Relaxed structures: InAl3As4

In InAl3As4, one Al atom in 12 was replaced by Mg, Ge or Pb. All runs used one cell of 32 atoms, in which the atoms and the lattice relaxed.

InAl3As4 (P-43m), relaxed in PBE (VASP):
{"group": "P-43m", "cell": {"a": 5.839}, "sites": [["Al", "3c", 0, 0.5, 0.5], ["As", "4e", 0.2607, 0.2607, 0.2607], ["In", "1a", 0, 0, 0]]}

Mg substituting for Al in InAl3As4 (P-43m), 1 in 12, relaxed in PBE (VASP):
{"group": "I-42m", "cell": {"a": 11.691, "c": 11.77}, "sites": [["Al", "2a", 0, 0, 0], ["Al", "4c", 0, 0.5, 0], ["Al", "16j", 0.0025, 0.2512, 0.7525], ["As", "8i", 0.1193, 0.1193, 0.1302], ["As", "8i", 0.1233, 0.1233, 0.6374], ["As", "16j", 0.1177, 0.3787, 0.3711], ["In", "8i", 0.2493, 0.2493, 0.5018], ["Mg", "2b", 0, 0, 0.5]]}

Ge substituting for Al in InAl3As4 (P-43m), 1 in 12, relaxed in PBE (VASP):
{"group": "I-42m", "cell": {"a": 11.712, "c": 11.733}, "sites": [["Al", "2a", 0, 0, 0], ["Al", "4c", 0, 0.5, 0], ["Al", "16j", 0.0003, 0.2511, 0.2485], ["As", "8i", 0.1192, 0.1192, 0.1304], ["As", "8i", 0.1233, 0.1233, 0.6344], ["As", "16j", 0.1189, 0.3801, 0.3702], ["Ge", "2b", 0, 0, 0.5], ["In", "8i", 0.2491, 0.2491, 0.9994]]}

Pb substituting for Al in InAl3As4 (P-43m), 1 in 12, relaxed in PBE (VASP):
{"group": "I-42m", "cell": {"a": 11.775, "c": 11.819}, "sites": [["Al", "2a", 0, 0, 0], ["Al", "4c", 0, 0.5, 0], ["Al", "16j", 0.0006, 0.2538, 0.7548], ["As", "8i", 0.1181, 0.1181, 0.1306], ["As", "8i", 0.1333, 0.1333, 0.6453], ["As", "16j", 0.117, 0.3792, 0.3716], ["In", "8i", 0.2468, 0.2468, 0.9993], ["Pb", "2b", 0, 0, 0.5]]}
